Relaxed structures: ScRhNiZn

In ScRhNiZn, every Zn atom was replaced by Li, Cd, In or Hg. Each began in the structure of ScRhNiZn, and the atoms and the lattice relaxed within its symmetry.

ScRhNiZn (F-43m), relaxed in vdW-DF-cx (VASP):
{"group": "F-43m", "cell": {"a": 6.074}, "sites": [["Ni", "4c", 0.25, 0.25, 0.25], ["Rh", "4d", 0.25, 0.25, 0.75], ["Sc", "4a", 0, 0, 0], ["Zn", "4b", 0, 0, 0.5]]}

ScRhNiLi (F-43m), relaxed in PBEsol (our DFT code):
{"group": "F-43m", "cell": {"a": 6.025}, "sites": [["Li", "4b", 0, 0, 0.5], ["Ni", "4c", 0.25, 0.25, 0.25], ["Rh", "4d", 0.25, 0.25, 0.75], ["Sc", "4a", 0, 0, 0]]}

ScRhNiLi (F-43m), relaxed in vdW-DF-cx (VASP):
{"group": "F-43m", "cell": {"a": 6.055}, "sites": [["Li", "4b", 0, 0, 0.5], ["Ni", "4c", 0.25, 0.25, 0.25], ["Rh", "4d", 0.25, 0.25, 0.75], ["Sc", "4a", 0, 0, 0]]}

ScRhNiLi (F-43m), relaxed in HSE06 (our DFT code):
{"group": "F-43m", "cell": {"a": 6.07}, "sites": [["Li", "4b", 0, 0, 0.5], ["Ni", "4c", 0.25, 0.25, 0.25], ["Rh", "4d", 0.25, 0.25, 0.75], ["Sc", "4a", 0, 0, 0]]}

ScRhNiLi (F-43m), relaxed in HSEsol (our DFT code):
{"group": "F-43m", "cell": {"a": 6.007}, "sites": [["Li", "4b", 0, 0, 0.5], ["Ni", "4c", 0.25, 0.25, 0.25], ["Rh", "4d", 0.25, 0.25, 0.75], ["Sc", "4a", 0, 0, 0]]}

ScRhNiCd (F-43m), relaxed in PBEsol (our DFT code):
{"group": "F-43m", "cell": {"a": 6.262}, "sites": [["Cd", "4b", 0, 0, 0.5], ["Ni", "4c", 0.25, 0.25, 0.25], ["Rh", "4d", 0.25, 0.25, 0.75], ["Sc", "4a", 0, 0, 0]]}

ScRhNiCd (F-43m), relaxed in vdW-DF-cx (VASP):
{"group": "F-43m", "cell": {"a": 6.283}, "sites": [["Cd", "4b", 0, 0, 0.5], ["Ni", "4c", 0.25, 0.25, 0.25], ["Rh", "4d", 0.25, 0.25, 0.75], ["Sc", "4a", 0, 0, 0]]}

ScRhNiCd (F-43m), relaxed in HSE06 (our DFT code):
{"group": "F-43m", "cell": {"a": 6.313}, "sites": [["Cd", "4b", 0, 0, 0.5], ["Ni", "4c", 0.25, 0.25, 0.25], ["Rh", "4d", 0.25, 0.25, 0.75], ["Sc", "4a", 0, 0, 0]]}

ScRhNiCd (F-43m), relaxed in HSEsol (our DFT code):
{"group": "F-43m", "cell": {"a": 6.245}, "sites": [["Cd", "4b", 0, 0, 0.5], ["Ni", "4c", 0.25, 0.25, 0.25], ["Rh", "4d", 0.25, 0.25, 0.75], ["Sc", "4a", 0, 0, 0]]}

ScRhNiIn (F-43m), relaxed in vdW-DF-cx (VASP):
{"group": "F-43m", "cell": {"a": 6.305}, "sites": [["In", "4b", 0, 0, 0.5], ["Ni", "4c", 0.25, 0.25, 0.25], ["Rh", "4d", 0.25, 0.25, 0.75], ["Sc", "4a", 0, 0, 0]]}

ScRhNiIn (F-43m), relaxed in HSEsol (our DFT code):
{"group": "F-43m", "cell": {"a": 6.269}, "sites": [["In", "4b", 0, 0, 0.5], ["Ni", "4c", 0.25, 0.25, 0.25], ["Rh", "4d", 0.25, 0.25, 0.75], ["Sc", "4a", 0, 0, 0]]}

ScRhNiHg (F-43m), relaxed in PBEsol (our DFT code):
{"group": "F-43m", "cell": {"a": 6.28}, "sites": [["Hg", "4b", 0, 0, 0.5], ["Ni", "4c", 0.25, 0.25, 0.25], ["Rh", "4d", 0.25, 0.25, 0.75], ["Sc", "4a", 0, 0, 0]]}

ScRhNiHg (F-43m), relaxed in vdW-DF-cx (VASP):
{"group": "F-43m", "cell": {"a": 6.305}, "sites": [["Hg", "4b", 0, 0, 0.5], ["Ni", "4c", 0.25, 0.25, 0.25], ["Rh", "4d", 0.25, 0.25, 0.75], ["Sc", "4a", 0, 0, 0]]}

ScRhNiHg (F-43m), relaxed in HSE06 (our DFT code):
{"group": "F-43m", "cell": {"a": 6.325}, "sites": [["Hg", "4b", 0, 0, 0.5], ["Ni", "4c", 0.25, 0.25, 0.25], ["Rh", "4d", 0.25, 0.25, 0.75], ["Sc", "4a", 0, 0, 0]]}

ScRhNiHg (F-43m), relaxed in HSEsol (our DFT code):
{"group": "F-43m", "cell": {"a": 6.26}, "sites": [["Hg", "4b", 0, 0, 0.5], ["Ni", "4c", 0.25, 0.25, 0.25], ["Rh", "4d", 0.25, 0.25, 0.75], ["Sc", "4a", 0, 0, 0]]}

ScRhNiLi (F-43m), held on the lattice of ScRhNiZn, spin-polarized, relaxed in r2SCAN (our DFT code):
{"group": "F-43m", "cell": {"a": 6.089}, "sites": [["Li", "4b", 0, 0, 0.5], ["Ni", "4c", 0.25, 0.25, 0.25], ["Rh", "4d", 0.25, 0.25, 0.75], ["Sc", "4a", 0, 0, 0]]}

ScRhNiLi (F-43m), held on the lattice of ScRhNiZn, spin-polarized, relaxed in PBEsol (our DFT code):
{"group": "F-43m", "cell": {"a": 6.055}, "sites": [["Li", "4b", 0, 0, 0.5], ["Ni", "4c", 0.25, 0.25, 0.25], ["Rh", "4d", 0.25, 0.25, 0.75], ["Sc", "4a", 0, 0, 0]]}

ScRhNiLi (F-43m), held on the lattice of ScRhNiZn, spin-polarized, relaxed in vdW-DF-cx (VASP):
{"group": "F-43m", "cell": {"a": 6.074}, "sites": [["Li", "4b", 0, 0, 0.5], ["Ni", "4c", 0.25, 0.25, 0.25], ["Rh", "4d", 0.25, 0.25, 0.75], ["Sc", "4a", 0, 0, 0]]}
